Computed properties of InLaGa (P-62m)

InLaGa was built from MgYZn (P-62m) by replacing Mg by In, then replacing Zn by Ga, then replacing Y by La.

Method
We optimised the atoms and lattice with plane-wave r2SCAN in VASP, keeping the symmetry. For comparison we relaxed it with PBEsol (VASP), the machine-learned potential PET-OMAD-S and BEEF-vdW (VASP).

Computing times, on virtual CPUs of a shared Intel Xeon server
Method | k-points | One run
r2SCAN (VASP) | 5×5×8 | 10 min on 8 CPUs
PBEsol (VASP) | 5×5×8 | 2.5 min on 2 CPUs
BEEF-vdW (VASP) | 5×5×8 | 3.1 min on 4 CPUs
SCAN (VASP) | 5×5×8 | 12 min on 2 CPUs
PET-OMAD-S | n/a | under 1 s on 1 CPU
One run is the wall time to compute the 9-atom cell from scratch, at fixed geometry with those k-points, plus any analysis of its bands, orbitals and charges, which differs between methods.

BEEF-vdW is a GGA with nonlocal correlation for dispersion forces, fitted with surface chemistry in mind. The density of states is a broadened average over interpolated bands, and can be 20% or more from the value at the Fermi level itself.

Structure
data_InLaGa
_symmetry_space_group_name_H-M 'P-62m'
_symmetry_Int_Tables_number 189
_cell_length_a 7.653
_cell_length_b 7.653
_cell_length_c 4.582
_cell_angle_alpha 90
_cell_angle_beta 90
_cell_angle_gamma 120
loop_
_atom_site_label
_atom_site_fract_x
_atom_site_fract_y
_atom_site_fract_z
In1 0 0.2522 0.5
Ga1 0 0 0
Ga2 0.3333 0.6667 0.5
La1 0 0.6003 0

Properties
Method | Formation energy (eV/atom) | Volume per atom (Å³) | Bulk modulus (GPa) | Density of states within 0.4 eV of E_F (states/eV per atom)
r2SCAN | −0.665 | 25.83 | n/a | 0.53
PBEsol | −0.586 | 24.84 | n/a | 0.59
PET-OMAD-S | −0.582 | 24.62 | 61 | n/a
BEEF-vdW | −0.547 | 26.59 | n/a | 0.64

It has no band gap in r2SCAN.

Stability
At 0 K, PET-OMAD-S finds a vibration that is very soft or unstable.